Relaxed structures: CdS

Hydrostatic pressure was applied to CdS. The atoms and the lattice relaxed at each pressure.

CdS (P63mc), at 3 GPa, relaxed in PBE:
{"group": "P6_3mc", "cell": {"a": 4.123, "c": 33.635}, "sites": [["Cd", "2a", 0, 0, 0.3], ["Cd", "2a", 0, 0, 0.5], ["Cd", "2b", "1/3", "2/3", 0.1], ["Cd", "2b", "1/3", "2/3", 0.4], ["Cd", "2b", "1/3", "2/3", 0.7], ["S", "2a", 0, 0, 0.075], ["S", "2a", 0, 0, 0.375], ["S", "2b", "1/3", "2/3", 0.175], ["S", "2b", "1/3", "2/3", 0.4751], ["S", "2b", "1/3", "2/3", 0.775]]}

CdS (P63mc), at 4.5 GPa, relaxed in PBE:
{"group": "P6_3mc", "cell": {"a": 4.093, "c": 33.396}, "sites": [["Cd", "2a", 0, 0, 0.3], ["Cd", "2a", 0, 0, 0.5], ["Cd", "2b", "1/3", "2/3", 0.1], ["Cd", "2b", "1/3", "2/3", 0.4], ["Cd", "2b", "1/3", "2/3", 0.7], ["S", "2a", 0, 0, 0.075], ["S", "2a", 0, 0, 0.375], ["S", "2b", "1/3", "2/3", 0.175], ["S", "2b", "1/3", "2/3", 0.4751], ["S", "2b", "1/3", "2/3", 0.775]]}
